Crystal record: Al3Si2N3O4 (I-4m2)

This crystal was derived from La3Si2N3O4 (I-4m2; itself made from La3Ti2N3O4 by substitution) by replacing La by Al.

Structure relaxed by r2SCAN in our DFT code. Relaxed separately: the hybrid HSE06 (our DFT code) and PBEsol (our DFT code).

Computing times, on virtual CPUs of a shared AMD EPYC server
Method | k-points | One run
r2SCAN (our DFT code) | 9×9×9 | 48 s on 1 CPU
r2SCAN (VASP) | 9×9×9 | not given
PBEsol (our DFT code) | 9×9×9 | 38 s on 1 CPU
r2SCAN+D3(BJ)-ATM (our DFT code) | 9×9×9 | 35 s on 1 CPU
HSE06 (our DFT code) | 9×9×9 | 60 s on 8 CPUs
One run is the wall time to compute the 12-atom cell from scratch, at fixed geometry with those k-points, plus any analysis of its bands, orbitals and charges, which differs between methods.

A machine-learned potential finds that this structure, once disturbed, distorts and gains at least 643 meV per atom. HSE06 tends to make a metal's bands too wide and its moments too large, so a GGA is often nearer to measurement. The density of states is a broadened average over interpolated bands, and can be 20% or more from the value at the Fermi level itself.

Formation energy (eV/atom): r2SCAN gives −1.388, HSE06 gives −1.271, PBEsol gives −1.366
Volume per atom (Å³): r2SCAN gives 8.82, HSE06 gives 8.71, PBEsol gives 8.88
Density of states within 0.4 eV of E_F (states/eV per atom): r2SCAN gives 0.13, HSE06 gives 0.08, PBEsol gives 0.20
Highest phonon at Γ (cm⁻¹): PBEsol gives 1017

It has no band gap in r2SCAN, and the states at the Fermi level are mainly N p and O p. It has none in HSE06 either.

At 0 K, PBEsol finds it unstable, with imaginary vibration at the zone centre (down to 383i cm⁻¹).

The crystal is tetragonal (I-4m2). Its primitive cell in POSCAR format:
Al3Si2N3O4
1.0
0 -3.5184 0
-3.5184 0 0
1.7592 -1.7592 -8.5485
N O Si Al
3 4 2 3
Direct
0.5 0.5 0
0.1143 0.3857 0.7714
0.3857 0.1143 0.2286
0.2821 0.7179 0.4358
0.7179 0.2821 0.5642
0.627 0.873 0.7459
0.873 0.627 0.2541
0.3887 0.6113 0.2227
0.6113 0.3887 0.7773
0 0 0
0.1824 0.8176 0.6352
0.8176 0.1824 0.3648